Crystal record: WCr5 (Cmmm)

WCr5 was modelled from MoCr5 (Cmmm) by replacing Mo by W.

Method
We optimised the atoms and lattice with plane-wave r2SCAN in VASP, keeping the symmetry. We then ran RPA@r2SCAN (VASP) on the result. For comparison we relaxed it with PBEsol (VASP) and the machine-learned potential SevenNet-0.

Computing times, on virtual CPUs of a shared Intel Xeon server
Method | k-points | One run
r2SCAN (VASP) | 10×10×14 | not given
r2SCAN (GPAW) | 10×10×14 | 8.6 min on 8 CPUs
PBEsol (VASP) | 10×10×14 | not given
r2SCAN+rVV10 (VASP) | 10×10×14 | not given
RPA@r2SCAN (VASP) | n/a | not given
SevenNet-0 | n/a | under 1 s on 1 CPU
One run is the wall time to compute the 6-atom cell from scratch, at fixed geometry with those k-points, plus any analysis of its bands, orbitals and charges, which differs between methods. The RPA's time for a cell covers about twenty starts of its program, on the primitive cell and several k-meshes, which count as one run.

The properties listed below are for a state with no moment on Cr. The RPA's numerical error is about 5 meV per atom in a crystal with a clear gap and 15 in one without, or at times three times that, so it doesn't resolve smaller differences. Its formation energies count from magnetic elements whose own energies can be 0.1 to 0.2 eV per atom off. The density of states is a broadened average over interpolated bands, and can be 20% or more from the value at the Fermi level itself. The k-mesh alone can make changes of about 3% in the density of states, so its trend here is hardly resolved. A review of the runs doubts the formation energy from r2SCAN (VASP) and r2SCAN+rVV10 (VASP), as a missing or small moment may come from starting with too little spin, or none.

Structure
The crystal is orthorhombic (Cmmm). Its primitive cell in POSCAR format:
WCr5
1.0
2.0546 -6.1049 0
2.0546 6.1049 0
0 0 2.8981
Cr W
5 1
Direct
0.5 0.5 0.5
0.6694 0.3306 0
0.3306 0.6694 0
0.8271 0.1729 0.5
0.1729 0.8271 0.5
0 0 0

Stability
At 0 K, SevenNet-0 finds no imaginary vibration in a supercell of 12 atoms. In r2SCAN it is unstable against its elements.

Properties
Method | Formation energy (eV/atom) | Volume per atom (Å³) | Bulk modulus (GPa) | Density of states within 0.4 eV of E_F (states/eV per atom)
r2SCAN | 0.290 | 12.12 | n/a | 0.65
PBEsol | 0.058 | 11.98 | n/a | 0.76
RPA@r2SCAN | 0.062 | n/a | n/a | n/a
SevenNet-0 | −0.067 | 12.40 | 222 | n/a

It has no band gap in r2SCAN, and the states at the Fermi level are mainly Cr d.